Computed properties of NbMoRuC (P-6m2)

The starting structure is that of Nb2AlC (P6_3/mmc), with Al replaced by Ru and half of the Nb replaced by Mo in one ordered arrangement.

Our DFT code relaxed the cell in r2SCAN, with our DFT code's soft PAW datasets, plane waves to 500 eV, Gaussian smearing of 0.1 eV. A copy was also relaxed with PBEsol (our DFT code) and the machine-learned potential PET-MAD-S 1.6.

Computing times, on virtual CPUs of a shared Intel Xeon (Granite Rapids) server
Method | k-points | One run
r2SCAN (our DFT code) | 15×15×3 | 1.9 min on 1 CPU
r2SCAN (VASP) | 15×15×3 | not given
PBEsol (our DFT code) | 15×15×3 | 98 s on 1 CPU
r2SCAN+SOC (our DFT code) | 15×15×3 | 8.6 min on 1 CPU
PET-MAD-S 1.6 | n/a | under 1 s on 1 CPU
One run is the wall time to compute the 8-atom cell from scratch, at fixed geometry with those k-points, plus any analysis of its bands, orbitals and charges, which differs between methods.

The formation energy's elemental references include diamond-cubic C. The resistivity is only the part that phonons cause in a perfect, ordered crystal, by the Boltzmann equation with harmonic phonons and no thermal expansion. In tests, half of 39 compounds measured 1.2 to 2 times PBEsol's, in part from their defects. A third measured more, carbides often several times as much, and a few somewhat less. The mean over directions is the inverse of the mean conductivity, and is near a polycrystal's value.

The crystal is hexagonal (P-6m2). Its primitive cell in fractional coordinates:
a, b, c = 3.025, 3.025, 13.436 Å; α, β, γ = 90°, 90°, 120°
C 0 0 0.7464
C 0 0 0.2536
Nb 0.3333 0.6667 0.841
Nb 0.3333 0.6667 0.159
Mo 0.6667 0.3333 0.3412
Mo 0.6667 0.3333 0.6588
Ru 0.3333 0.6667 0.5
Ru 0.6667 0.3333 0

At 0 K, PBEsol finds no imaginary vibration in a supercell of 144 atoms.

Formation energy (eV/atom): r2SCAN gives −0.204, PBEsol gives −0.197, PET-MAD-S 1.6 gives −0.201
Volume per atom (Å³): r2SCAN gives 13.31, PBEsol gives 13.06, PET-MAD-S 1.6 gives 13.27
Resistivity from phonons at 300 K (mean over directions), in μΩ cm: PBEsol gives 36.0
Bulk modulus (GPa): PBEsol gives 277, PET-MAD-S 1.6 gives 260

It has no band gap in r2SCAN, and the states at the Fermi level are mainly Ru d, Mo d and Nb d.